Relaxed structures: Rb2MnCl6

In Rb2MnCl6, one Cl atom in 24 was replaced by O or I. All runs used one cell of 36 atoms, in which the atoms and the lattice relaxed.

Rb2MnCl6 (Fm-3m), spin-polarized, relaxed in r2SCAN:
{"group": "Fm-3m", "cell": {"a": 9.904}, "sites": [["Cl", "24e", 0, 0, 0.2305], ["Mn", "4a", 0, 0, 0], ["Rb", "8c", 0.25, 0.25, 0.25]]}

Rb2MnCl6 (Fm-3m), spin-polarized, relaxed in PBEsol:
{"group": "Fm-3m", "cell": {"a": 9.794}, "sites": [["Cl", "24e", 0, 0, 0.2308], ["Mn", "4a", 0, 0, 0], ["Rb", "8c", 0.25, 0.25, 0.25]]}

O substituting for Cl in Rb2MnCl6 (Fm-3m), 1 in 24, spin-polarized, relaxed in r2SCAN:
{"group": "P4mm", "cell": {"a": 9.89, "c": 9.864}, "sites": [["Cl", "1a", 0, 0, 0.2311], ["Cl", "1a", 0, 0, 0.7684], ["Cl", "1b", 0.5, 0.5, 0.7753], ["Cl", "2c", 0, 0.5, 0.2682], ["Cl", "2c", 0, 0.5, 0.7306], ["Cl", "4e", 0, 0.2309, 0.9997], ["Cl", "4e", 0, 0.2693, 0.4999], ["Cl", "4f", 0.2313, 0.5, 0.4983], ["Cl", "4f", 0.2678, 0.5, 0.0077], ["Mn", "1a", 0, 0, 0.9993], ["Mn", "1b", 0.5, 0.5, 0.0164], ["Mn", "2c", 0, 0.5, 0.499], ["O", "1b", 0.5, 0.5, 0.1825], ["Rb", "4d", 0.2493, 0.2493, 0.2505], ["Rb", "4d", 0.2528, 0.2528, 0.7518]]}

O substituting for Cl in Rb2MnCl6 (Fm-3m), 1 in 24, spin-polarized, relaxed in PBEsol:
{"group": "P4mm", "cell": {"a": 9.776, "c": 9.761}, "sites": [["Cl", "1a", 0, 0, 0.2305], ["Cl", "1a", 0, 0, 0.7677], ["Cl", "1b", 0.5, 0.5, 0.7778], ["Cl", "2c", 0, 0.5, 0.2674], ["Cl", "2c", 0, 0.5, 0.7301], ["Cl", "4e", 0, 0.2312, 0.999], ["Cl", "4e", 0, 0.269, 0.4995], ["Cl", "4f", 0.2316, 0.5, 0.4976], ["Cl", "4f", 0.2678, 0.5, 0.008], ["Mn", "1a", 0, 0, 0.9983], ["Mn", "1b", 0.5, 0.5, 0.0221], ["Mn", "2c", 0, 0.5, 0.4985], ["O", "1b", 0.5, 0.5, 0.1865], ["Rb", "4d", 0.2482, 0.2482, 0.2505], ["Rb", "4d", 0.254, 0.254, 0.7515]]}

I substituting for Cl in Rb2MnCl6 (Fm-3m), 1 in 24, spin-polarized, relaxed in r2SCAN:
{"group": "P4mm", "cell": {"a": 10.009, "c": 9.962}, "sites": [["Cl", "1a", 0, 0, 0.228], ["Cl", "1a", 0, 0, 0.7691], ["Cl", "1b", 0.5, 0.5, 0.7575], ["Cl", "2c", 0, 0.5, 0.2727], ["Cl", "2c", 0, 0.5, 0.7318], ["Cl", "4e", 0, 0.2282, 0.998], ["Cl", "4e", 0, 0.2712, 0.5023], ["Cl", "4f", 0.2273, 0.5, 0.5035], ["Cl", "4f", 0.2718, 0.5, 0.9938], ["I", "1b", 0.5, 0.5, 0.257], ["Mn", "1a", 0, 0, 0.9971], ["Mn", "1b", 0.5, 0.5, 0.9888], ["Mn", "2c", 0, 0.5, 0.5028], ["Rb", "4d", 0.2415, 0.2415, 0.2502], ["Rb", "4d", 0.2512, 0.2512, 0.7491]]}

I substituting for Cl in Rb2MnCl6 (Fm-3m), 1 in 24, spin-polarized, relaxed in PBEsol:
{"group": "P4mm", "cell": {"a": 9.896, "c": 9.833}, "sites": [["Cl", "1a", 0, 0, 0.2286], ["Cl", "1a", 0, 0, 0.7684], ["Cl", "1b", 0.5, 0.5, 0.7585], ["Cl", "2c", 0, 0.5, 0.2717], ["Cl", "2c", 0, 0.5, 0.7322], ["Cl", "4e", 0, 0.2284, 0.9981], ["Cl", "4e", 0, 0.271, 0.502], ["Cl", "4f", 0.2277, 0.5, 0.5029], ["Cl", "4f", 0.2717, 0.5, 0.9947], ["I", "1b", 0.5, 0.5, 0.2581], ["Mn", "1a", 0, 0, 0.9971], ["Mn", "1b", 0.5, 0.5, 0.99], ["Mn", "2c", 0, 0.5, 0.5024], ["Rb", "4d", 0.2416, 0.2416, 0.2502], ["Rb", "4d", 0.2513, 0.2513, 0.7489]]}
